Relaxed structures: MgGeO3

In MgGeO3, a fraction x of the Ge atoms was replaced by Sn. Every composition used one cell of 10 atoms with 2 of these sites, and the atoms and the lattice relaxed.

MgGeO3 (Cmcm), relaxed in vdW-DF2 (VASP):
{"group": "Cmcm", "cell": {"a": 2.896, "b": 9.601, "c": 7.138}, "sites": [["Ge", "4a", 0, 0, 0], ["Mg", "4c", 0, 0.2615, 0.75], ["O", "4c", 0, 0.0875, 0.25], ["O", "8f", 0, 0.3683, 0.0609]]}

Mg2SnGeO6 (C2/m), unstable to distortion according to a learned potential, relaxed in HSE06 (VASP):
{"group": "C2/m", "cell": {"a": 9.564, "b": 2.903, "c": 7.197, "beta": 94.33}, "sites": [["Ge", "2c", 0, 0, 0.5], ["Mg", "4i", 0.2385, 0.5, 0.7276], ["O", "4i", 0.0886, 0, 0.7426], ["O", "4i", 0.127, 0.5, 0.452], ["O", "4i", 0.14, 0.5, 0.0849], ["Sn", "2a", 0, 0, 0]]}

Mg2SnGeO6 (C2/m), unstable to distortion according to a learned potential, relaxed in PBEsol (VASP):
{"group": "C2/m", "cell": {"a": 9.583, "b": 2.916, "c": 7.208, "beta": 93.94}, "sites": [["Ge", "2c", 0, 0, 0.5], ["Mg", "4i", 0.2394, 0.5, 0.7286], ["O", "4i", 0.0897, 0, 0.7421], ["O", "4i", 0.1286, 0.5, 0.4506], ["O", "4i", 0.1419, 0.5, 0.0829], ["Sn", "2a", 0, 0, 0]]}

Mg2SnGeO6 (C2/m), unstable to distortion according to a learned potential, relaxed in vdW-DF2 (VASP):
{"group": "C2/m", "cell": {"a": 9.854, "b": 2.994, "c": 7.42, "beta": 94.94}, "sites": [["Ge", "2c", 0, 0, 0.5], ["Mg", "4i", 0.2364, 0.5, 0.7279], ["O", "4i", 0.0924, 0, 0.7452], ["O", "4i", 0.1289, 0.5, 0.4552], ["O", "4i", 0.1403, 0.5, 0.0889], ["Sn", "2a", 0, 0, 0]]}

MgSnO3 (Cmcm), unstable to distortion according to a learned potential, relaxed in vdW-DF2 (VASP):
{"group": "Cmcm", "cell": {"a": 3.078, "b": 10.041, "c": 7.591}, "sites": [["Mg", "4c", 0, 0.2608, 0.75], ["O", "4c", 0, 0.1015, 0.25], ["O", "8f", 0, 0.3635, 0.0693], ["Sn", "4a", 0, 0, 0]]}
